Relaxed structures: Sr2BiNbO6

One point defect at a time was put into Sr2BiNbO6: O vacancy (4-fold site); O interstitial. The perfect cell has 30 atoms. Its lattice was held, and the atoms relaxed.

Sr2BiNbO6 (R3), relaxed in r2SCAN (VASP):
{"group": "R3", "cell": {"a": 5.883, "c": 15.531}, "sites": [["Bi", "3a", 0, 0, 0.642], ["Nb", "3a", 0, 0, 0.3478], ["O", "9b", 0.0144, 0.4143, 0.0776], ["O", "9b", 0.0702, 0.674, 0.929], ["Sr", "3a", 0, 0, 0.1297], ["Sr", "3a", 0, 0, 0.8607]]}

Sr2BiNbO6 (R3), relaxed in PBEsol (VASP):
{"group": "R3", "cell": {"a": 5.856, "c": 15.436}, "sites": [["Bi", "3a", 0, 0, 0.3579], ["Nb", "3a", 0, 0, 0.652], ["O", "9b", 0.0062, 0.7363, 0.7383], ["O", "9b", 0.0796, 0.3478, 0.2554], ["Sr", "3a", 0, 0, 0.1391], ["Sr", "3a", 0, 0, 0.8699]]}

Sr2BiNbO6 (R3), relaxed in TPSS (VASP):
{"group": "R3", "cell": {"a": 5.913, "c": 15.688}, "sites": [["Bi", "3a", 0, 0, 0.6437], ["Nb", "3a", 0, 0, 0.3473], ["O", "9b", 0.011, 0.4101, 0.0775], ["O", "9b", 0.0667, 0.671, 0.928], ["Sr", "3a", 0, 0, 0.1311], ["Sr", "3a", 0, 0, 0.8611]]}

A neutral O vacancy (4-fold site) in Sr2BiNbO6 (R3), 30-atom cell, relaxed in r2SCAN (VASP):
29
Lattice="-2.9415 5.0949 0 2.9415 5.0949 0 0 0 -15.5309" pbc="T T T"
Bi 0.01 3.415 -15.196
O 0.875 5.478 -14.486
O -1.561 6.707 -14.471
O 0.704 8.188 -14.473
Sr -2.933 5.092 -13.349
Sr 0.013 6.784 -12.354
O -0.524 1.748 -11.553
O 1.705 3.725 -11.555
O -1.12 4.654 -11.585
Nb 0.01 3.397 -10.582
Bi -2.941 5.094 -9.958
O 0.869 2.05 -9.251
O -1.545 3.321 -9.27
O 0.729 4.825 -9.294
Sr 0.033 6.825 -8.07
Sr 0.032 3.365 -7.246
O -0.604 8.838 -6.596
O -1.179 5.328 -6.351
O 1.848 6.47 -6.215
Nb -2.843 5.07 -5.458
Bi 0.052 6.606 -4.673
O 0.642 1.307 -3.997
O 0.562 8.877 -4.002
Sr -0.065 3.379 -3.093
Sr -2.914 5.123 -1.906
O -0.514 5.134 -1.211
O 1.667 7.201 -1.245
O -1.199 8.067 -1.231
Nb -0.005 6.809 -0.226

A neutral O vacancy (4-fold site) in Sr2BiNbO6 (R3), 30-atom cell, relaxed in PBEsol (VASP):
29
Lattice="-2.9282 5.0717 0 2.9282 5.0717 0 0 0 -15.4359" pbc="T T T"
Bi 0.009 3.399 -15.095
O 0.854 5.449 -14.38
O -1.558 6.7 -14.369
O 0.72 8.152 -14.373
Sr -2.921 5.075 -13.272
Sr 0.011 6.759 -12.29
O -0.535 1.75 -11.489
O 1.695 3.705 -11.494
O -1.114 4.651 -11.512
Nb 0.01 3.384 -10.517
Bi -2.924 5.071 -9.9
O 0.854 2.039 -9.184
O -1.544 3.32 -9.2
O 0.735 4.791 -9.218
Sr 0.031 6.79 -8.032
Sr 0.029 3.349 -7.192
O -0.604 8.75 -6.525
O -1.174 5.32 -6.319
O 1.824 6.424 -6.194
Nb -2.834 5.039 -5.423
Bi 0.058 6.57 -4.641
O 0.643 1.307 -3.979
O 0.577 8.828 -3.976
Sr -0.056 3.362 -3.071
Sr -2.899 5.099 -1.916
O -0.52 5.127 -1.219
O 1.664 7.153 -1.246
O -1.176 8.04 -1.235
Nb -0.003 6.781 -0.237

A neutral O vacancy (4-fold site) in Sr2BiNbO6 (R3), 30-atom cell, relaxed in TPSS (VASP):
29
Lattice="-2.9566 5.1209 0 2.9566 5.1209 0 0 0 -15.6877" pbc="T T T"
Bi 0.014 3.43 -15.371
O 0.862 5.488 -14.611
O -1.584 6.769 -14.605
O 0.743 8.238 -14.605
Sr -2.948 5.123 -13.492
Sr 0.011 6.825 -12.505
O -0.548 1.75 -11.674
O 1.728 3.746 -11.678
O -1.141 4.712 -11.694
Nb 0.008 3.417 -10.675
Bi -2.955 5.121 -10.093
O 0.751 4.846 -9.365
O 0.856 2.048 -9.331
O -1.578 3.36 -9.346
Sr 0.023 6.855 -8.162
Sr 0.019 3.386 -7.324
O -0.631 8.822 -6.617
O -1.173 5.372 -6.408
O 1.837 6.512 -6.297
Nb -2.876 5.086 -5.498
Bi 0.059 6.635 -4.735
O 0.676 1.324 -4.029
O 0.577 8.895 -4.025
Sr -0.053 3.39 -3.126
Sr -2.916 5.147 -1.957
O 1.704 7.227 -1.264
O -0.519 5.159 -1.242
O -1.195 8.131 -1.249
Nb 0.002 6.845 -0.232

A neutral O interstitial in Sr2BiNbO6 (R3), 30-atom cell, relaxed in r2SCAN (VASP):
31
Lattice="-2.9415 5.0949 0 2.9415 5.0949 0 0 0 -15.5309" pbc="T T T"
Bi 0.052 3.473 -15.166
O 1 5.606 -14.462
O -1.491 6.715 -14.453
O 0.713 8.315 -14.459
Sr -2.877 5.172 -13.271
Sr 0.06 6.863 -12.37
O -0.515 1.857 -11.534
O 1.734 3.772 -11.515
O -1.07 4.769 -11.504
Nb 0.045 3.453 -10.553
Bi -2.898 5.138 -9.908
O 0.841 2.134 -9.215
O -1.566 3.39 -9.217
O 0.799 4.856 -9.236
Sr -0.022 6.819 -8.124
Sr 0.045 3.504 -7.173
O -1.844 5.483 -6.637
O 1.015 5.495 -6.154
O -0.471 8.35 -6.114
Nb -0.05 0.156 -5.253
O -0.562 2.243 -5.204
Bi 0.314 6.96 -4.681
O -1.511 6.186 -3.961
O 0.494 8.916 -3.807
O 1.449 5.558 -3.565
Sr 0.103 3.494 -3.124
Sr -2.866 5.173 -1.649
O -1.178 2.248 -1.164
O -1.167 8.098 -1.183
O -0.407 5.176 -1.133
Nb 0.066 6.868 -0.19

A neutral O interstitial in Sr2BiNbO6 (R3), 30-atom cell, relaxed in PBEsol (VASP):
31
Lattice="-2.9282 5.0717 0 2.9282 5.0717 0 0 0 -15.4359" pbc="T T T"
Bi 0.056 3.454 -15.051
O 0.966 5.555 -14.346
O -1.493 6.708 -14.345
O 0.736 8.261 -14.347
Sr -2.866 5.146 -13.196
Sr 0.055 6.832 -12.294
O -0.521 1.845 -11.467
O 1.724 3.752 -11.45
O -1.071 4.755 -11.443
Nb 0.037 3.444 -10.488
Bi -2.892 5.126 -9.855
O -1.561 3.385 -9.154
O 0.788 4.841 -9.179
O 0.823 2.128 -9.145
Sr -0.028 6.799 -8.086
Sr 0.036 3.501 -7.126
O -1.799 5.469 -6.591
O 1.025 5.486 -6.152
O -0.475 8.335 -6.088
Nb -0.045 0.151 -5.224
O -0.545 2.232 -5.161
Bi 0.309 6.922 -4.662
O -1.519 6.155 -3.914
O 0.517 8.881 -3.786
O 1.446 5.493 -3.559
Sr 0.101 3.463 -3.093
Sr -2.849 5.143 -1.659
O -1.176 2.21 -1.165
O -1.142 8.068 -1.18
O -0.416 5.161 -1.134
Nb 0.067 6.832 -0.196

A neutral O interstitial in Sr2BiNbO6 (R3), 30-atom cell, relaxed in TPSS (VASP):
31
Lattice="-2.9566 5.1209 0 2.9566 5.1209 0 0 0 -15.6877" pbc="T T T"
Bi 0.056 3.485 -15.318
O 0.968 5.588 -14.573
O -1.524 6.783 -14.571
O 0.757 8.343 -14.572
Sr -2.898 5.193 -13.415
Sr 0.052 6.896 -12.506
O -0.536 1.842 -11.644
O 1.758 3.79 -11.626
O -1.097 4.813 -11.624
Nb 0.033 3.476 -10.639
Bi -2.923 5.176 -10.044
O 0.825 2.131 -9.284
O -1.584 3.431 -9.292
O 0.809 4.891 -9.318
Sr -0.027 6.865 -8.223
Sr 0.045 3.537 -7.242
O -1.796 5.535 -6.693
O 1.032 5.554 -6.262
O -0.471 8.414 -6.191
Nb -0.035 0.156 -5.308
O -0.549 2.27 -5.247
Bi 0.318 6.989 -4.756
O -1.525 6.216 -3.974
O 0.521 8.95 -3.844
O 1.458 5.55 -3.631
Sr 0.098 3.497 -3.146
Sr -2.881 5.191 -1.708
O -1.175 2.229 -1.18
O -0.432 5.195 -1.15
O -1.168 8.159 -1.193
Nb 0.065 6.897 -0.188
